PbCd5Se5Te (Cm)

PbCd5Se5Te was modelled from MgCd5Se5Te (Cm; itself made from CdSe by substitution) by replacing Mg by Pb.

We optimised the atoms and lattice with plane-wave PBEsol in VASP, keeping the symmetry. We then ran the hybrid HSE06@PBE (GPAW) on the result. For comparison we relaxed it with the machine-learned potential PET-MAD-S 1.6.

Computing times, on virtual CPUs of a shared server
Method | k-points | One run
PBEsol (VASP) | 6×6×2 | not given
GLLB-SC (GPAW) | 6×6×2 | 6.9 min on 2 CPUs
HSE06@PBE (GPAW) | 3×3×1 | 2.1 min on 4 CPUs
PET-MAD-S 1.6 | n/a | under 1 s on 1 CPU
One run is the wall time to compute the 12-atom cell from scratch, at fixed geometry with those k-points, plus any analysis of its bands, orbitals and charges, which differs between methods.

The HSE06@PBE k-mesh misses a band edge, which was reached by a step of 0.13 eV along the PBEsol bands. Spin-orbit coupling is left out of the properties listed below, though the crystal holds Pb and Te. In PBEsol, the valence edge lies off the points of symmetry and was only roughly located, which at times puts the hole mass 10% or more off.

The crystal is monoclinic (Cm). Its primitive cell in fractional coordinates:
a, b, c = 7.789, 7.789, 12.624 Å; α, β, γ = 118.42°, 118.42°, 32.86°
Pb 0.3029 0.3029 0.6314
Se 0.4791 0.4791 0.8657
Se 0.8567 0.8567 0.5308
Se 0.5247 0.5247 0.3894
Se 0.834 0.834 0.0496
Se 0.163 0.163 0.7429
Cd 0.9749 0.9749 0.9818
Cd 0.0236 0.0236 0.5098
Cd 0.6739 0.6739 0.3315
Cd 0.3504 0.3504 0.1756
Cd 0.6476 0.6476 0.8464
Te 0.1692 0.1692 0.1949

At 0 K, PET-MAD-S 1.6 finds no imaginary vibration in a supercell of 48 atoms.

Property | Method and value
Band gap (eV) | PBEsol gives 1.05, HSE06@PBE gives 1.74
Formation energy (eV/atom) | PBEsol gives −0.463, PET-MAD-S 1.6 gives −0.662
Volume per atom (Å³) | PBEsol gives 30.07, PET-MAD-S 1.6 gives 30.83
Bulk modulus (GPa) | PET-MAD-S 1.6 gives 33
Harmonic-mean electron mass (m_e) | PBEsol gives 0.327
Harmonic-mean hole mass (m_e) | PBEsol gives 1.07

In PBEsol the gap is indirect; the valence edge is mainly Se p; the conduction edge is mainly Cd s and Se p.